Hexagonal CsCdP from first principles

The starting structure is a calculated one from the Alexandria database (agm001263274).

Method
Structure relaxed by HSE06 in the program VASP. Also run on that structure: RPA@r2SCAN (VASP). Relaxed separately: r2SCAN (VASP).

Computing times, on virtual CPUs of a shared Intel Xeon server
Method | k-points | One run
HSE06 (VASP) | 5×5×4 | not given
r2SCAN (VASP) | 8×8×6 | not given
rSCAN (GPAW) | 8×8×6 | 54 s on 2 CPUs
M11 (VASP) | 5×5×3 | not given
RPA@r2SCAN (VASP) | n/a | not given
One run is the wall time to compute the 3-atom cell from scratch, at fixed geometry with those k-points, plus any analysis of its bands, orbitals and charges, which differs between methods. Semilocal runs correct the energies, forces and stresses of HSE06 (VASP) for a coarse k-mesh, and a single run's time leaves them out. The RPA's time for a cell covers about twenty starts of its program, on the primitive cell and several k-meshes, which count as one run.

The formation energy's elemental references include orthorhombic P. The RPA's numerical error is about 5 meV per atom in a crystal with a clear gap and 15 in one without, or at times three times that, so it doesn't resolve smaller differences.

Properties
Property | HSE06 | r2SCAN | RPA@r2SCAN
Band gap (eV) | 0.92 | 0.62 | n/a
Formation energy (eV/atom) | −0.364 | −0.449 | −0.426
Volume per atom (Å³) | 32.96 | 32.77 | n/a
Harmonic-mean electron mass (m_e) | n/a | 0.081 | n/a
Harmonic-mean hole mass (m_e) | n/a | 0.21 | n/a

In HSE06 the gap is indirect; the valence edge is mainly P p; the conduction edge is mainly P s and Cd s. M11 typically makes a semiconductor's gap 4.2 eV too wide. The hybrid M11 in the program VASP disagrees on the band gap, giving 4.72 eV. Local-orbital LDA in the program PySCF disagrees on the band gap, giving 0.04 eV.

Stability
At 0 K, PBEsol in the program Quantum ESPRESSO finds no imaginary vibration at the zone centre.

Structure
The crystal is hexagonal (P-6m2). Its primitive cell in POSCAR format:
CsCdP
1.0
4.4363 0 0
-2.2182 3.842 0
0 0 5.8021
P Cd Cs
1 1 1
Direct
0.6667 0.3333 0.5
0.3333 0.6667 0.5
0 0 0